Relaxed structures: RuS2

Hydrostatic pressure was applied to RuS2. The atoms and the lattice relaxed at each pressure.

RuS2 (Pa-3), relaxed in LDA (Quantum ESPRESSO):
{"group": "Pa-3", "cell": {"a": 5.55}, "sites": [["Ru", "4a", 0, 0, 0], ["S", "8c", 0.1139, 0.6139, 0.8861]]}

RuS2 (Pa-3), at 3 GPa, relaxed in r2SCAN (VASP):
{"group": "Pa-3", "cell": {"a": 5.6}, "sites": [["Ru", "4a", 0, 0, 0], ["S", "8c", 0.1118, 0.6118, 0.8882]]}

RuS2 (Pa-3), at 3 GPa, relaxed in PBEsol (VASP):
{"group": "Pa-3", "cell": {"a": 5.552}, "sites": [["Ru", "4a", 0, 0, 0], ["S", "8c", 0.1135, 0.6135, 0.8865]]}

RuS2 (Pa-3), at 3 GPa, relaxed in LDA (Quantum ESPRESSO):
{"group": "Pa-3", "cell": {"a": 5.524}, "sites": [["Ru", "4a", 0, 0, 0], ["S", "8c", 0.1139, 0.6139, 0.8861]]}

RuS2 (Pa-3), at 6 GPa, relaxed in r2SCAN (VASP):
{"group": "Pa-3", "cell": {"a": 5.573}, "sites": [["Ru", "4a", 0, 0, 0], ["S", "8c", 0.1119, 0.6119, 0.8881]]}

RuS2 (Pa-3), at 6 GPa, relaxed in PBEsol (VASP):
{"group": "Pa-3", "cell": {"a": 5.527}, "sites": [["Ru", "4a", 0, 0, 0], ["S", "8c", 0.1135, 0.6135, 0.8865]]}

RuS2 (Pa-3), at 6 GPa, relaxed in LDA (Quantum ESPRESSO):
{"group": "Pa-3", "cell": {"a": 5.501}, "sites": [["Ru", "4a", 0, 0, 0], ["S", "8c", 0.1138, 0.6138, 0.8862]]}

RuS2 (Pa-3), at 9 GPa, relaxed in r2SCAN (VASP):
{"group": "Pa-3", "cell": {"a": 5.548}, "sites": [["Ru", "4a", 0, 0, 0], ["S", "8c", 0.1119, 0.6119, 0.8881]]}

RuS2 (Pa-3), at 9 GPa, relaxed in PBEsol (VASP):
{"group": "Pa-3", "cell": {"a": 5.503}, "sites": [["Ru", "4a", 0, 0, 0], ["S", "8c", 0.1134, 0.6134, 0.8866]]}

RuS2 (Pa-3), at 9 GPa, relaxed in LDA (Quantum ESPRESSO):
{"group": "Pa-3", "cell": {"a": 5.478}, "sites": [["Ru", "4a", 0, 0, 0], ["S", "8c", 0.1137, 0.6137, 0.8863]]}
